Relaxed structures: Sn4PtS10

One point defect at a time was put into Sn4PtS10: S vacancy (site 2 of 5); Sn vacancy (site 1 of 2); Pt-on-Sn antisite (site 2 of 2). The perfect cell has 45 atoms. Its lattice was held, and the atoms relaxed.

Sn4PtS10 (P-3m1), relaxed in r2SCAN+D3(BJ):
{"group": "P-3m1", "cell": {"a": 3.634, "c": 28.978}, "sites": [["Pt", "1b", 0, 0, 0.5], ["S", "2d", "1/3", "2/3", 0.1541], ["S", "2d", "1/3", "2/3", 0.3606], ["S", "2d", "1/3", "2/3", 0.5407], ["S", "2d", "1/3", "2/3", 0.7409], ["S", "2d", "1/3", "2/3", 0.9474], ["Sn", "2c", 0, 0, 0.1033], ["Sn", "2c", 0, 0, 0.3099]]}

Sn4PtS10 (P-3m1), relaxed in rVV10:
{"group": "P-3m1", "cell": {"a": 3.715, "c": 28.38}, "sites": [["Pt", "1b", 0, 0, 0.5], ["S", "2d", "1/3", "2/3", 0.1563], ["S", "2d", "1/3", "2/3", 0.3634], ["S", "2d", "1/3", "2/3", 0.5421], ["S", "2d", "1/3", "2/3", 0.7422], ["S", "2d", "1/3", "2/3", 0.9493], ["Sn", "2c", 0, 0, 0.1035], ["Sn", "2c", 0, 0, 0.3106]]}

A neutral S vacancy (site 2 of 5) in Sn4PtS10 (P-3m1), 45-atom cell, relaxed in r2SCAN+D3(BJ):
44
Lattice="5.4505 3.1468 0 0 -6.2937 0 0 0 -28.9783" pbc="T T T"
S 0.163 -2.001 -27.467
S 3.802 -2.009 -27.467
S 1.99 1.146 -27.463
Sn 1.982 -3.054 -25.995
Sn 0.162 0.091 -25.996
Sn 3.799 0.093 -25.995
S 0.16 -4.106 -24.525
S 1.977 -0.959 -24.525
S 3.794 2.188 -24.519
S 0.014 -2.092 -21.47
S 3.648 -2.092 -21.47
S 1.831 1.055 -21.471
Sn 1.826 -3.144 -20
Sn 0.01 0.003 -20
Sn 3.643 0.003 -20
S 0.005 -4.196 -18.528
S 1.821 -1.049 -18.528
S 3.638 2.098 -18.529
S 3.544 -2.151 -15.663
S 1.729 0.996 -15.663
S 5.362 0.995 -15.663
Pt 1.727 -3.201 -14.482
Pt 3.544 -0.054 -14.482
Pt 5.361 3.092 -14.483
S 1.725 -1.104 -13.301
S 5.359 -1.105 -13.301
S 3.544 2.043 -13.302
S 3.451 -2.2 -10.43
S 5.273 0.938 -10.43
S 1.653 0.952 -10.439
Sn 1.639 -3.255 -8.955
Sn 3.453 -0.103 -8.955
Sn 5.274 3.042 -8.98
S 5.277 -1.172 -7.495
S 1.625 -1.141 -7.495
S 3.456 1.993 -7.477
S 0.074 -2.456 -4.517
S 3.363 -1.859 -4.517
Sn 0.232 0.131 -3.617
Sn 1.874 -2.876 -2.78
Sn 3.899 -0.09 -2.78
S 3.881 2.238 -1.859
S 0.246 -4.2 -1.446
S 1.938 -0.838 -1.446

A neutral S vacancy (site 2 of 5) in Sn4PtS10 (P-3m1), 45-atom cell, relaxed in rVV10:
44
Lattice="5.5731 3.2176 0 0 -6.4352 0 0 0 -28.3804" pbc="T T T"
S 0.127 -2.065 -26.954
S 3.851 -2.079 -26.954
S 2.001 1.153 -26.946
Sn 1.987 -3.146 -25.453
Sn 0.124 0.069 -25.455
Sn 3.845 0.072 -25.453
S 0.122 -4.222 -23.958
S 1.98 -1.005 -23.958
S 3.837 2.213 -23.949
S 0.017 -2.139 -21.07
S 3.731 -2.138 -21.07
S 1.874 1.079 -21.07
Sn 1.868 -3.214 -19.572
Sn 0.011 0.003 -19.573
Sn 3.726 0.003 -19.572
S 0.005 -4.29 -18.072
S 1.862 -1.072 -18.072
S 3.72 2.145 -18.072
S 3.657 -2.181 -15.383
S 1.801 1.037 -15.383
S 5.515 1.035 -15.383
Pt 1.799 -3.254 -14.187
Pt 3.657 -0.036 -14.187
Pt 5.514 3.181 -14.19
S 1.796 -1.109 -12.993
S 5.512 -1.112 -12.993
S 3.657 2.109 -12.994
S 3.555 -2.228 -10.289
S 1.731 0.997 -10.304
S 5.423 0.971 -10.289
Sn 1.707 -3.314 -8.78
Sn 3.559 -0.086 -8.78
Sn 5.424 3.129 -8.827
S 5.428 -1.198 -7.302
S 1.679 -1.14 -7.302
S 3.563 2.055 -7.275
S 0.058 -2.543 -4.479
S 3.402 -1.9 -4.479
Sn 0.194 0.109 -3.603
Sn 1.898 -2.951 -2.703
Sn 3.969 -0.102 -2.703
S 3.945 2.275 -1.77
S 0.23 -4.325 -1.37
S 1.945 -0.86 -1.37

A neutral Sn vacancy (site 1 of 2) in Sn4PtS10 (P-3m1), 45-atom cell, spin-polarized, relaxed in r2SCAN+D3(BJ):
{"group": "P31m", "cell": {"a": 6.294, "c": 28.978}, "sites": [["Pt", "1a", 0, 0, 0.5174], ["Pt", "2b", "1/3", "2/3", 0.477], ["S", "3c", 0, 0.3332, 0.1637], ["S", "3c", 0, 0.3333, 0.9498], ["S", "3c", 0, 0.3337, 0.7364], ["S", "3c", 0, 0.3545, 0.5233], ["S", "3c", 0, 0.3847, 0.3776], ["S", "3c", 0, 0.6111, 0.429], ["S", "3c", 0, 0.6666, 0.0619], ["S", "3c", 0, 0.6667, 0.848], ["S", "3c", 0, 0.6672, 0.6347], ["S", "3c", 0, 0.695, 0.2763], ["Sn", "1a", 0, 0, 0.1129], ["Sn", "1a", 0, 0, 0.6857], ["Sn", "1a", 0, 0, 0.899], ["Sn", "2b", "1/3", "2/3", 0.1129], ["Sn", "2b", "1/3", "2/3", 0.3114], ["Sn", "2b", "1/3", "2/3", 0.6856], ["Sn", "2b", "1/3", "2/3", 0.899]]}

A neutral Sn vacancy (site 1 of 2) in Sn4PtS10 (P-3m1), 45-atom cell, spin-polarized, relaxed in rVV10 (doubtful):
{"group": "P31m", "cell": {"a": 6.435, "c": 28.38}, "sites": [["Pt", "1a", 0, 0, 0.5227], ["Pt", "2b", "1/3", "2/3", 0.4798], ["S", "3c", 0, 0.3329, 0.164], ["S", "3c", 0, 0.3333, 0.9521], ["S", "3c", 0, 0.3334, 0.7405], ["S", "3c", 0, 0.3523, 0.527], ["S", "3c", 0, 0.3822, 0.3766], ["S", "3c", 0, 0.6092, 0.4294], ["S", "3c", 0, 0.6663, 0.0581], ["S", "3c", 0, 0.6666, 0.6346], ["S", "3c", 0, 0.6666, 0.8463], ["S", "3c", 0, 0.6965, 0.271], ["Sn", "1a", 0, 0, 0.111], ["Sn", "1a", 0, 0, 0.6876], ["Sn", "1a", 0, 0, 0.8992], ["Sn", "2b", "1/3", "2/3", 0.1112], ["Sn", "2b", "1/3", "2/3", 0.3072], ["Sn", "2b", "1/3", "2/3", 0.6877], ["Sn", "2b", "1/3", "2/3", 0.8993]]}

A neutral Pt-on-Sn antisite (site 2 of 2) in Sn4PtS10 (P-3m1), 45-atom cell, relaxed in r2SCAN+D3(BJ):
{"group": "P31m", "cell": {"a": 6.294, "c": 28.978}, "sites": [["Pt", "1a", 0, 0, 0.1033], ["Pt", "1a", 0, 0, 0.4993], ["Pt", "2b", "1/3", "2/3", 0.4993], ["S", "3c", 0, 0.3104, 0.1509], ["S", "3c", 0, 0.3322, 0.3584], ["S", "3c", 0, 0.3333, 0.5401], ["S", "3c", 0, 0.3334, 0.7417], ["S", "3c", 0, 0.3348, 0.9497], ["S", "3c", 0, 0.6651, 0.2568], ["S", "3c", 0, 0.6666, 0.4585], ["S", "3c", 0, 0.6667, 0.6401], ["S", "3c", 0, 0.6678, 0.8481], ["S", "3c", 0, 0.6896, 0.0557], ["Sn", "1a", 0, 0, 0.3072], ["Sn", "1a", 0, 0, 0.6909], ["Sn", "1a", 0, 0, 0.8993], ["Sn", "2b", "1/3", "2/3", 0.1033], ["Sn", "2b", "1/3", "2/3", 0.3079], ["Sn", "2b", "1/3", "2/3", 0.6909], ["Sn", "2b", "1/3", "2/3", 0.8987]]}

A neutral Pt-on-Sn antisite (site 2 of 2) in Sn4PtS10 (P-3m1), 45-atom cell, relaxed in rVV10:
{"group": "P31m", "cell": {"a": 6.435, "c": 28.38}, "sites": [["Pt", "1a", 0, 0, 0.1035], ["Pt", "1a", 0, 0, 0.4991], ["Pt", "2b", "1/3", "2/3", 0.4992], ["S", "3c", 0, 0.3093, 0.1529], ["S", "3c", 0, 0.3314, 0.3609], ["S", "3c", 0, 0.3332, 0.5413], ["S", "3c", 0, 0.3335, 0.7431], ["S", "3c", 0, 0.3359, 0.9519], ["S", "3c", 0, 0.664, 0.2551], ["S", "3c", 0, 0.6664, 0.457], ["S", "3c", 0, 0.6668, 0.6374], ["S", "3c", 0, 0.6686, 0.8462], ["S", "3c", 0, 0.6907, 0.0542], ["Sn", "1a", 0, 0, 0.3072], ["Sn", "1a", 0, 0, 0.6903], ["Sn", "1a", 0, 0, 0.8998], ["Sn", "2b", "1/3", "2/3", 0.1035], ["Sn", "2b", "1/3", "2/3", 0.3084], ["Sn", "2b", "1/3", "2/3", 0.6902], ["Sn", "2b", "1/3", "2/3", 0.8987]]}
